Relaxed structures: Sn5SiGe6

Biaxial strain was applied to Sn5SiGe6 in the (0001) plane. Positive strain is tensile. The atoms and the rest of the lattice relaxed, so that the only stress is the imposed one.

Sn5SiGe6 (P31m), -1% biaxial strain in the (0001) plane, relaxed in PBE:
{"group": "P31m", "cell": {"a": 7.387, "c": 7.107}, "sites": [["Ge", "1a", 0, 0, 0.5316], ["Ge", "2b", "1/3", "2/3", 0.4957], ["Ge", "3c", 0, 0.6908, 0.9947], ["Si", "1a", 0, 0, 0.8762], ["Sn", "2b", "1/3", "2/3", 0.8732], ["Sn", "3c", 0, 0.6752, 0.3735]]}

Sn5SiGe6 (P31m), +1% biaxial strain in the (0001) plane, relaxed in PBE:
{"group": "P31m", "cell": {"a": 7.537, "c": 7.048}, "sites": [["Ge", "1a", 0, 0, 0.4708], ["Ge", "2b", "1/3", "2/3", 0.5065], ["Ge", "3c", 0, 0.3091, 0.0076], ["Si", "1a", 0, 0, 0.122], ["Sn", "2b", "1/3", "2/3", 0.1244], ["Sn", "3c", 0, 0.3255, 0.6242]]}

Sn5SiGe6 (P31m), +2% biaxial strain in the (0001) plane, relaxed in PBE:
{"group": "P31m", "cell": {"a": 7.611, "c": 7.027}, "sites": [["Ge", "1a", 0, 0, 0.5281], ["Ge", "2b", "1/3", "2/3", 0.4924], ["Ge", "3c", 0, 0.6911, 0.9918], ["Si", "1a", 0, 0, 0.8786], ["Sn", "2b", "1/3", "2/3", 0.8763], ["Sn", "3c", 0, 0.6743, 0.3768]]}

Sn5SiGe6 (P31m), +2% biaxial strain in the (0001) plane, other dimensions held, relaxed in PBE:
{"group": "P31m", "cell": {"a": 7.611, "c": 7.075}, "sites": [["Ge", "1a", 0, 0, 0.5286], ["Ge", "2b", "1/3", "2/3", 0.493], ["Ge", "3c", 0, 0.691, 0.9922], ["Si", "1a", 0, 0, 0.8782], ["Sn", "2b", "1/3", "2/3", 0.8757], ["Sn", "3c", 0, 0.6744, 0.3764]]}
